Relaxed structures: Ag2GeSiTe4

The Ge and Ag atoms of Ag2GeSiTe4 were arranged in different patterns on the sites that they share. All patterns used one cell of 16 atoms with 6 of these sites, and the atoms and the lattice relaxed.

Ag2GeSiTe4 (Ama2), unstable to distortion according to a learned potential, relaxed in PBEsol (GPAW):
{"group": "Ama2", "cell": {"a": 8.862, "b": 8.753, "c": 12.736}, "sites": [["Ag", "4a", 0, 0, 0.7593], ["Ag", "4b", 0.25, 0.2247, 0.0133], ["Ge", "4a", 0, 0, 0.2594], ["Si", "4b", 0.25, 0.2554, 0.5068], ["Te", "4b", 0.25, 0.005, 0.404], ["Te", "4b", 0.25, 0.4786, 0.3825], ["Te", "8c", 0.0168, 0.245, 0.6241]]}

Ag2GeSiTe4 (Aem2), unstable to distortion according to a learned potential, relaxed in PBEsol (GPAW):
{"group": "Aem2", "cell": {"a": 8.776, "b": 8.867, "c": 12.766}, "sites": [["Ag", "4a", 0, 0, 0.2555], ["Ag", "4c", 0.2368, 0.25, 0.0082], ["Ge", "4b", 0.5, 0, 0.2616], ["Si", "4c", 0.2408, 0.25, 0.51], ["Te", "4c", 0.0165, 0.25, 0.633], ["Te", "4c", 0.4872, 0.25, 0.6165], ["Te", "8d", 0.239, 0.0163, 0.3944]]}
